Relaxed structures: GaAlTe2

In GaAlTe2, every Te atom was replaced by S or Se. Each began in the structure of GaAlTe2, and the atoms and the lattice relaxed within its symmetry.

GaAlTe2 (Pnma), relaxed in PBEsol:
{"group": "Pnma", "cell": {"a": 6.656, "b": 4.229, "c": 16.052}, "sites": [["Al", "4c", 0.206, 0.75, 0.6736], ["Ga", "4c", 0.1426, 0.25, 0.9579], ["Te", "4c", 0.0873, 0.25, 0.5875], ["Te", "4c", 0.1001, 0.75, 0.831]]}

GaAlS2 (Pnma), relaxed in PBEsol:
{"group": "Pnma", "cell": {"a": 5.97, "b": 3.683, "c": 14.977}, "sites": [["Al", "4c", 0.1861, 0.75, 0.6775], ["Ga", "4c", 0.1449, 0.25, 0.9455], ["S", "4c", 0.0676, 0.75, 0.8208], ["S", "4c", 0.079, 0.25, 0.6]]}

GaAlSe2 (Pnma), relaxed in PBEsol:
{"group": "Pnma", "cell": {"a": 6.234, "b": 3.879, "c": 15.396}, "sites": [["Al", "4c", 0.1903, 0.75, 0.6754], ["Ga", "4c", 0.14, 0.25, 0.9501], ["Se", "4c", 0.077, 0.75, 0.8242], ["Se", "4c", 0.0808, 0.25, 0.5934]]}

GaAlSe2 (Pnma), held on the lattice of GaAlTe2, relaxed in r2SCAN:
{"group": "Pnma", "cell": {"a": 6.849, "b": 4.226, "c": 16.801}, "sites": [["Al", "4c", 0.166, 0.75, 0.6847], ["Ga", "4c", 0.1495, 0.25, 0.9238], ["Se", "4c", 0.0275, 0.75, 0.8173], ["Se", "4c", 0.0668, 0.25, 0.6175]]}

GaAlSe2 (Pnma), held on the lattice of GaAlTe2, relaxed in PBEsol:
{"group": "Pnma", "cell": {"a": 6.656, "b": 4.229, "c": 16.052}, "sites": [["Al", "4c", 0.1768, 0.75, 0.6802], ["Ga", "4c", 0.1495, 0.25, 0.9348], ["Se", "4c", 0.0468, 0.75, 0.8215], ["Se", "4c", 0.0764, 0.25, 0.6081]]}
